Relaxed structures: MgHfZrPd

Superlattices of MgHfZrPd and AgHfZrPd were built with (001) interfaces. Each has n planes of Mg and then n of Ag, and n was varied. Each stands free: its atoms and lattice relaxed, so the two kinds of layer share one in-plane lattice. The two pure crystals are given unstrained, in the same structure.

MgHfZrPd (P4mm), relaxed in PBEsol (VASP):
{"group": "P4mm", "cell": {"a": 3.246, "c": 7.369}, "sites": [["Hf", "1a", 0, 0, 0.4261], ["Mg", "1a", 0, 0, 0.9999], ["Pd", "1b", 0.5, 0.5, 0.2136], ["Zr", "1b", 0.5, 0.5, 0.7002]]}

MgAgHf2Zr2Pd2 (P4mm), 1 + 1 superlattice, relaxed in PBEsol (VASP):
{"group": "P4mm", "cell": {"a": 3.313, "c": 13.791}, "sites": [["Ag", "1a", 0, 0, 0.4866], ["Hf", "1a", 0, 0, 0.2237], ["Hf", "1a", 0, 0, 0.7028], ["Mg", "1a", 0, 0, 0.0007], ["Pd", "1b", 0.5, 0.5, 0.1127], ["Pd", "1b", 0.5, 0.5, 0.6015], ["Zr", "1b", 0.5, 0.5, 0.3649], ["Zr", "1b", 0.5, 0.5, 0.8468]]}

MgAgHf2Zr2Pd2 (P4mm), 2 + 2 superlattice, relaxed in r2SCAN (VASP):
{"group": "P4mm", "cell": {"a": 3.327, "c": 28.104}, "sites": [["Ag", "1a", 0, 0, 0.2478], ["Ag", "1a", 0, 0, 0.4894], ["Hf", "1a", 0, 0, 0.1152], ["Hf", "1a", 0, 0, 0.3562], ["Hf", "1a", 0, 0, 0.5976], ["Hf", "1a", 0, 0, 0.857], ["Mg", "1a", 0, 0, 0.0052], ["Mg", "1a", 0, 0, 0.7467], ["Pd", "1b", 0.5, 0.5, 0.0597], ["Pd", "1b", 0.5, 0.5, 0.3054], ["Pd", "1b", 0.5, 0.5, 0.5472], ["Pd", "1b", 0.5, 0.5, 0.8018], ["Zr", "1b", 0.5, 0.5, 0.1858], ["Zr", "1b", 0.5, 0.5, 0.4271], ["Zr", "1b", 0.5, 0.5, 0.6693], ["Zr", "1b", 0.5, 0.5, 0.9283]]}

MgAgHf2Zr2Pd2 (P4mm), 2 + 2 superlattice, relaxed in PBEsol (VASP):
{"group": "P4mm", "cell": {"a": 3.309, "c": 27.682}, "sites": [["Ag", "1a", 0, 0, 0.248], ["Ag", "1a", 0, 0, 0.4887], ["Hf", "1a", 0, 0, 0.1163], ["Hf", "1a", 0, 0, 0.3563], ["Hf", "1a", 0, 0, 0.5968], ["Hf", "1a", 0, 0, 0.8572], ["Mg", "1a", 0, 0, 0.0052], ["Mg", "1a", 0, 0, 0.7458], ["Pd", "1b", 0.5, 0.5, 0.0608], ["Pd", "1b", 0.5, 0.5, 0.3051], ["Pd", "1b", 0.5, 0.5, 0.5461], ["Pd", "1b", 0.5, 0.5, 0.8021], ["Zr", "1b", 0.5, 0.5, 0.1869], ["Zr", "1b", 0.5, 0.5, 0.4273], ["Zr", "1b", 0.5, 0.5, 0.6686], ["Zr", "1b", 0.5, 0.5, 0.9284]]}

MgAgHf2Zr2Pd2 (P4mm), 3 + 3 superlattice, relaxed in r2SCAN (VASP):
{"group": "P4mm", "cell": {"a": 3.332, "c": 42.021}, "sites": [["Ag", "1a", 0, 0, 0.1681], ["Ag", "1a", 0, 0, 0.3291], ["Ag", "1a", 0, 0, 0.4901], ["Hf", "1a", 0, 0, 0.0797], ["Hf", "1a", 0, 0, 0.2403], ["Hf", "1a", 0, 0, 0.4013], ["Hf", "1a", 0, 0, 0.5622], ["Hf", "1a", 0, 0, 0.735], ["Hf", "1a", 0, 0, 0.9074], ["Mg", "1a", 0, 0, 0.0063], ["Mg", "1a", 0, 0, 0.6615], ["Mg", "1a", 0, 0, 0.834], ["Pd", "1b", 0.5, 0.5, 0.0427], ["Pd", "1b", 0.5, 0.5, 0.2064], ["Pd", "1b", 0.5, 0.5, 0.3674], ["Pd", "1b", 0.5, 0.5, 0.5286], ["Pd", "1b", 0.5, 0.5, 0.6982], ["Pd", "1b", 0.5, 0.5, 0.8706], ["Zr", "1b", 0.5, 0.5, 0.1268], ["Zr", "1b", 0.5, 0.5, 0.2876], ["Zr", "1b", 0.5, 0.5, 0.4486], ["Zr", "1b", 0.5, 0.5, 0.6101], ["Zr", "1b", 0.5, 0.5, 0.7826], ["Zr", "1b", 0.5, 0.5, 0.955]]}

MgAgHf2Zr2Pd2 (P4mm), 3 + 3 superlattice, relaxed in PBEsol (VASP):
{"group": "P4mm", "cell": {"a": 3.312, "c": 41.431}, "sites": [["Ag", "1a", 0, 0, 0.1684], ["Ag", "1a", 0, 0, 0.3289], ["Ag", "1a", 0, 0, 0.4894], ["Hf", "1a", 0, 0, 0.0806], ["Hf", "1a", 0, 0, 0.2406], ["Hf", "1a", 0, 0, 0.4011], ["Hf", "1a", 0, 0, 0.5614], ["Hf", "1a", 0, 0, 0.7349], ["Hf", "1a", 0, 0, 0.9078], ["Mg", "1a", 0, 0, 0.0066], ["Mg", "1a", 0, 0, 0.6607], ["Mg", "1a", 0, 0, 0.8337], ["Pd", "1b", 0.5, 0.5, 0.0436], ["Pd", "1b", 0.5, 0.5, 0.2065], ["Pd", "1b", 0.5, 0.5, 0.3671], ["Pd", "1b", 0.5, 0.5, 0.5277], ["Pd", "1b", 0.5, 0.5, 0.6982], ["Pd", "1b", 0.5, 0.5, 0.8711], ["Zr", "1b", 0.5, 0.5, 0.1277], ["Zr", "1b", 0.5, 0.5, 0.288], ["Zr", "1b", 0.5, 0.5, 0.4485], ["Zr", "1b", 0.5, 0.5, 0.6094], ["Zr", "1b", 0.5, 0.5, 0.7824], ["Zr", "1b", 0.5, 0.5, 0.9554]]}

AgHfZrPd (P4mm), relaxed in PBEsol (VASP):
{"group": "P4mm", "cell": {"a": 3.369, "c": 6.498}, "sites": [["Ag", "1a", 0, 0, 0.9748], ["Hf", "1a", 0, 0, 0.4269], ["Pd", "1b", 0.5, 0.5, 0.2137], ["Zr", "1b", 0.5, 0.5, 0.7243]]}
